Hexagonal Cs2AgAuS2 from first principles

This crystal was derived from Cs2AgAuTe2 (P-6m2) by replacing Te by S.

How was it computed?
The geometry is from PBEsol (VASP, 450 eV cutoff) under symmetry constraints. Values from LDA+SOC (our DFT code) and the machine-learned potential PET-MAD-S 1.6 follow a separate relaxation.

Computing times, on virtual CPUs of a shared AMD EPYC server
Method | k-points | One run
PBEsol (VASP) | 6×6×2 | not given
LDA+SOC (our DFT code) | 6×6×2 | 34 s on 1 CPU
r2SCAN (our DFT code) | 6×6×2 | 14 s on 1 CPU
HSE06 (PySCF) | 3×3×1 | not given
HSE12 (our DFT code) | 5×5×2 | 61 s on 1 CPU
PET-MAD-S 1.6 | n/a | under 1 s on 1 CPU
One run is the wall time to compute the 6-atom cell from scratch, at fixed geometry with those k-points, plus any analysis of its bands, orbitals and charges, which differs between methods. Semilocal runs correct the energies, forces and stresses of HSE12 (our DFT code) for a coarse k-mesh, and a single run's time leaves them out.

A machine-learned potential finds that this structure, once disturbed, distorts and gains at least 12 meV per atom. The formation energy's elemental references include the S8 molecule.

What does the calculation predict?
Property | PBEsol | LDA+SOC | PET-MAD-S 1.6
Band gap (eV) | 0.00 | 0.14 | n/a
Formation energy (eV/atom) | −0.649 | −0.733 | −0.768
Volume per atom (Å³) | 28.14 | 26.82 | 29.21
Bulk modulus (GPa) | 39 | 46 | 35

It has no band gap in PBEsol. The hybrid HSE12 in our DFT code disagrees on the band gap, giving 0.65 eV.

What is known of its stability?
At 0 K, PBEsol finds no imaginary vibration at the zone centre, though r2SCAN in our DFT code finds it unstable, with imaginary vibration at the zone centre (down to 76i cm⁻¹).

Where are the atoms?
The crystal is hexagonal (P-6m2). Its primitive cell in JSON:
{"lattice_angstrom": [[4.3076, 0.0, 0.0], [-2.1538, 3.7305, 0.0], [0.0, 0.0, 10.5077]], "species": ["Ag", "S", "S", "Cs", "Cs", "Au"], "fractional": [[0.3333, 0.6667, 0.0], [0.3333, 0.6667, 0.5], [0.6667, 0.3333, 0.0], [0.0, 0.0, 0.2487], [0.0, 0.0, 0.7513], [0.6667, 0.3333, 0.5]]}